Computed properties of Ba2Ca2Mg3Cd (Cmm2)

This crystal was derived from BaMg (Pmma) by replacing 25% of the Mg by Cd in an ordered pattern, then making a 2 + 2 superlattice of Ba and Ca (110) planes.

The geometry is from r2SCAN (our DFT code, 500 eV cutoff) under symmetry constraints. Values from the hybrid HSE06 (our DFT code), PBEsol (our DFT code) and the machine-learned potential PET-OMat-S follow a separate relaxation.

Computing times, on virtual CPUs of a shared Intel Xeon server
Method | k-points | One run
r2SCAN (our DFT code) | 5×5×3 | 2.8 min on 2 CPUs
r2SCAN (VASP) | 5×5×3 | not given
PBEsol (our DFT code) | 5×5×3 | 3.1 min on 1 CPU
mBEEF (VASP) | 5×5×3 | not given
r2SCAN+SOC (our DFT code) | 5×5×3 | 2.7 min on 6 CPUs
HSE06 (our DFT code) | 5×5×3 | 1.9 min on 12 CPUs
PET-OMat-S | n/a | under 1 s on 1 CPU
One run is the wall time to compute the 16-atom cell from scratch, at fixed geometry with those k-points, plus any analysis of its bands, orbitals and charges, which differs between methods.

HSE06 tends to make a metal's bands too wide and its moments too large, so a GGA is often nearer to measurement. The density of states is a broadened average over interpolated bands, and can be 20% or more from the value at the Fermi level itself.

The crystal is orthorhombic (Cmm2). Its primitive cell in fractional coordinates:
a, b, c = 7.093, 7.093, 11.801 Å; α, β, γ = 90°, 90°, 108.85°
Cd 0.75 0.25 0.0412
Cd 0.25 0.75 0.4961
Mg 0.498 0.502 0.2494
Mg 0.9962 0.0038 0.7093
Mg 0.002 0.998 0.2494
Mg 0.5038 0.4962 0.7093
Mg 0.25 0.75 0.043
Mg 0.75 0.25 0.5033
Ca 0.5034 0.0034 0.2654
Ca 0.25 0.25 0.4847
Ca 0.9966 0.4966 0.2654
Ca 0.75 0.75 0.4847
Ba 0.0057 0.5057 0.7596
Ba 0.75 0.75 0.9898
Ba 0.4943 0.9943 0.7596
Ba 0.25 0.25 0.9898

At 0 K, PET-OMat-S finds it unstable, with imaginary vibration at the zone centre (down to 32i cm⁻¹).

Property | Method and value
Formation energy (eV/atom) | r2SCAN gives −0.106, HSE06 gives −0.103, PBEsol gives −0.115, PET-OMat-S gives −0.100
Volume per atom (Å³) | r2SCAN gives 35.11, HSE06 gives 35.78, PBEsol gives 33.33, PET-OMat-S gives 35.13
Density of states within 0.4 eV of E_F (states/eV per atom) | r2SCAN gives 0.85, HSE06 gives 0.76, PBEsol gives 0.88

It has no band gap in r2SCAN. It has none in HSE06 either.